Relaxed structures: Au2InSn3

In Au2InSn3, one Sn atom in 18 (site 4 of 4) was replaced by Al, Zn or Sb. All runs used one cell of 36 atoms, in which the atoms and the lattice relaxed.

Au2InSn3 (P-6m2), relaxed in r2SCAN:
{"group": "P-6m2", "cell": {"a": 4.384, "c": 18.016}, "sites": [["Au", "2g", 0, 0, 0.2641], ["Au", "2g", 0, 0, 0.422], ["In", "2g", 0, 0, 0.0941], ["Sn", "1d", "1/3", "2/3", 0.5], ["Sn", "1e", "2/3", "1/3", 0], ["Sn", "2h", "1/3", "2/3", 0.1985], ["Sn", "2i", "2/3", "1/3", 0.3429]]}

Au2InSn3 (P-6m2), relaxed in PBEsol:
{"group": "P-6m2", "cell": {"a": 4.366, "c": 17.789}, "sites": [["Au", "2g", 0, 0, 0.264], ["Au", "2g", 0, 0, 0.4219], ["In", "2g", 0, 0, 0.0945], ["Sn", "1d", "1/3", "2/3", 0.5], ["Sn", "1e", "2/3", "1/3", 0], ["Sn", "2h", "1/3", "2/3", 0.1977], ["Sn", "2i", "2/3", "1/3", 0.3434]]}

Au2InSn3 (P-6m2), relaxed in r2SCAN+D3(BJ)-ATM:
{"group": "P-6m2", "cell": {"a": 4.36, "c": 17.949}, "sites": [["Au", "2g", 0, 0, 0.264], ["Au", "2g", 0, 0, 0.4219], ["In", "2g", 0, 0, 0.0941], ["Sn", "1d", "1/3", "2/3", 0.5], ["Sn", "1e", "2/3", "1/3", 0], ["Sn", "2h", "1/3", "2/3", 0.1978], ["Sn", "2i", "2/3", "1/3", 0.3429]]}

Al substituting for Sn (site 4 of 4) in Au2InSn3 (P-6m2), 1 in 18, relaxed in r2SCAN:
{"group": "P-62m", "cell": {"a": 7.541, "c": 18.062}, "sites": [["Al", "1b", 0, 0, 0.5], ["Au", "6i", 0, 0.3113, 0.4242], ["Au", "6i", 0, 0.334, 0.2665], ["In", "6i", 0, 0.3296, 0.0948], ["Sn", "2d", "1/3", "2/3", 0.5], ["Sn", "2e", 0, 0, 0.201], ["Sn", "3f", 0, 0.663, 0], ["Sn", "4h", "1/3", "2/3", 0.1986], ["Sn", "6i", 0, 0.6623, 0.3445]]}

Al substituting for Sn (site 4 of 4) in Au2InSn3 (P-6m2), 1 in 18, relaxed in PBEsol:
{"group": "P-62m", "cell": {"a": 7.509, "c": 17.853}, "sites": [["Al", "1b", 0, 0, 0.5], ["Au", "6i", 0, 0.3121, 0.4239], ["Au", "6i", 0, 0.3343, 0.2662], ["In", "6i", 0, 0.3256, 0.0952], ["Sn", "2d", "1/3", "2/3", 0.5], ["Sn", "2e", 0, 0, 0.2011], ["Sn", "3f", 0, 0.6588, 0], ["Sn", "4h", "1/3", "2/3", 0.1972], ["Sn", "6i", 0, 0.6611, 0.3451]]}

Al substituting for Sn (site 4 of 4) in Au2InSn3 (P-6m2), 1 in 18, relaxed in r2SCAN+D3(BJ)-ATM:
{"group": "P-62m", "cell": {"a": 7.501, "c": 17.992}, "sites": [["Al", "1b", 0, 0, 0.5], ["Au", "6i", 0, 0.6661, 0.2663], ["Au", "6i", 0, 0.688, 0.4241], ["In", "6i", 0, 0.6707, 0.0948], ["Sn", "2d", "1/3", "2/3", 0.5], ["Sn", "2e", 0, 0, 0.2003], ["Sn", "3f", 0, 0.3373, 0], ["Sn", "4h", "1/3", "2/3", 0.1977], ["Sn", "6i", 0, 0.3379, 0.3446]]}

Zn substituting for Sn (site 4 of 4) in Au2InSn3 (P-6m2), 1 in 18, relaxed in r2SCAN:
{"group": "P-62m", "cell": {"a": 7.531, "c": 18.093}, "sites": [["Au", "6i", 0, 0.3188, 0.4242], ["Au", "6i", 0, 0.3356, 0.2667], ["In", "6i", 0, 0.3299, 0.0949], ["Sn", "2d", "1/3", "2/3", 0.5], ["Sn", "2e", 0, 0, 0.2012], ["Sn", "3f", 0, 0.6633, 0], ["Sn", "4h", "1/3", "2/3", 0.1988], ["Sn", "6i", 0, 0.6653, 0.3451], ["Zn", "1b", 0, 0, 0.5]]}

Zn substituting for Sn (site 4 of 4) in Au2InSn3 (P-6m2), 1 in 18, relaxed in PBEsol:
{"group": "P-62m", "cell": {"a": 7.495, "c": 17.893}, "sites": [["Au", "6i", 0, 0.6636, 0.2666], ["Au", "6i", 0, 0.6818, 0.424], ["In", "6i", 0, 0.6755, 0.0954], ["Sn", "2d", "1/3", "2/3", 0.5], ["Sn", "2e", 0, 0, 0.202], ["Sn", "3f", 0, 0.342, 0], ["Sn", "4h", "1/3", "2/3", 0.197], ["Sn", "6i", 0, 0.336, 0.3457], ["Zn", "1b", 0, 0, 0.5]]}

Zn substituting for Sn (site 4 of 4) in Au2InSn3 (P-6m2), 1 in 18, relaxed in r2SCAN+D3(BJ)-ATM:
{"group": "P-62m", "cell": {"a": 7.489, "c": 18.034}, "sites": [["Au", "6i", 0, 0.3187, 0.4241], ["Au", "6i", 0, 0.3357, 0.2665], ["In", "6i", 0, 0.3294, 0.095], ["Sn", "2d", "1/3", "2/3", 0.5], ["Sn", "2e", 0, 0, 0.2006], ["Sn", "3f", 0, 0.6628, 0], ["Sn", "4h", "1/3", "2/3", 0.1978], ["Sn", "6i", 0, 0.6651, 0.3451], ["Zn", "1b", 0, 0, 0.5]]}

Sb substituting for Sn (site 4 of 4) in Au2InSn3 (P-6m2), 1 in 18, relaxed in r2SCAN:
{"group": "P-62m", "cell": {"a": 7.592, "c": 18.029}, "sites": [["Au", "6i", 0, 0.6638, 0.4217], ["Au", "6i", 0, 0.6672, 0.2639], ["In", "6i", 0, 0.6646, 0.094], ["Sb", "1b", 0, 0, 0.5], ["Sn", "2d", "1/3", "2/3", 0.5], ["Sn", "2e", 0, 0, 0.1974], ["Sn", "3f", 0, 0.3301, 0], ["Sn", "4h", "1/3", "2/3", 0.1982], ["Sn", "6i", 0, 0.3339, 0.3426]]}

Sb substituting for Sn (site 4 of 4) in Au2InSn3 (P-6m2), 1 in 18, relaxed in PBEsol:
{"group": "P-62m", "cell": {"a": 7.552, "c": 17.854}, "sites": [["Au", "6i", 0, 0.6645, 0.4218], ["Au", "6i", 0, 0.6672, 0.2642], ["In", "6i", 0, 0.6642, 0.0946], ["Sb", "1b", 0, 0, 0.5], ["Sn", "2d", "1/3", "2/3", 0.5], ["Sn", "2e", 0, 0, 0.1967], ["Sn", "3f", 0, 0.3296, 0], ["Sn", "4h", "1/3", "2/3", 0.1975], ["Sn", "6i", 0, 0.3335, 0.3434]]}

Sb substituting for Sn (site 4 of 4) in Au2InSn3 (P-6m2), 1 in 18, relaxed in r2SCAN+D3(BJ)-ATM:
{"group": "P-62m", "cell": {"a": 7.556, "c": 17.948}, "sites": [["Au", "6i", 0, 0.6637, 0.4216], ["Au", "6i", 0, 0.6672, 0.2637], ["In", "6i", 0, 0.6647, 0.094], ["Sb", "1b", 0, 0, 0.5], ["Sn", "2d", "1/3", "2/3", 0.5], ["Sn", "2e", 0, 0, 0.1966], ["Sn", "3f", 0, 0.3305, 0], ["Sn", "4h", "1/3", "2/3", 0.1974], ["Sn", "6i", 0, 0.3337, 0.3426]]}
